Computed properties of Ca2Si3 (C2/m)

This crystal was derived from Mg2C3 (C2/m) by replacing Mg by Ca, then replacing C by Si.

The geometry is from r2SCAN (our DFT code, 500 eV cutoff) under symmetry constraints. Values from PBEsol (our DFT code) follow a separate relaxation.

Computing times, on virtual CPUs of a shared AMD EPYC server
Method | k-points | One run
r2SCAN (our DFT code) | 9×9×7 | 53 s on 1 CPU
r2SCAN (GPAW) | 9×9×7 | not given
PBEsol (our DFT code) | 9×9×7 | 35 s on 1 CPU
MS-B86bl (VASP) | 9×9×7 | not given
r2SCAN+rVV10 (our DFT code) | 9×9×7 | 42 s on 1 CPU
One run is the wall time to compute the 5-atom cell from scratch, at fixed geometry with those k-points, plus any analysis of its bands, orbitals and charges, which differs between methods.

An atom moved by 1.0 Å as the cell relaxed, so its bonds may not be those that it was built with. A machine-learned potential finds that this structure, once disturbed, distorts and gains at least 193 meV per atom. The density of states is a broadened average over interpolated bands, and can be 20% or more from the value at the Fermi level itself.

{"space_group": "C2/m (No. 12)", "abc_angstrom": [6.065, 5.919, 6.485], "angles": [90, 95.87, 90], "sites": [["Si", "2a", 0, 0, 0], ["Si", "4i", 0.1125, 0, 0.3561], ["Ca", "4i", 0.5951, 0, 0.2542]]}

Property | r2SCAN | PBEsol
Formation energy (eV/atom) | −0.153 | −0.177
Volume per atom (Å³) | 23.16 | 22.25
Density of states at E_F (states/eV per atom) | 0.34 | 0.43
Highest phonon at Γ (cm⁻¹) | n/a | 399

It has no band gap in r2SCAN, and the states at the Fermi level are mainly Si p. With 12×12×9 k-points in place of 9×9×7, r2SCAN gives a density of states at E_F of 0.38 states/eV per atom.

At 0 K, PBEsol finds it unstable, with imaginary vibration at the zone centre (down to 94i cm⁻¹).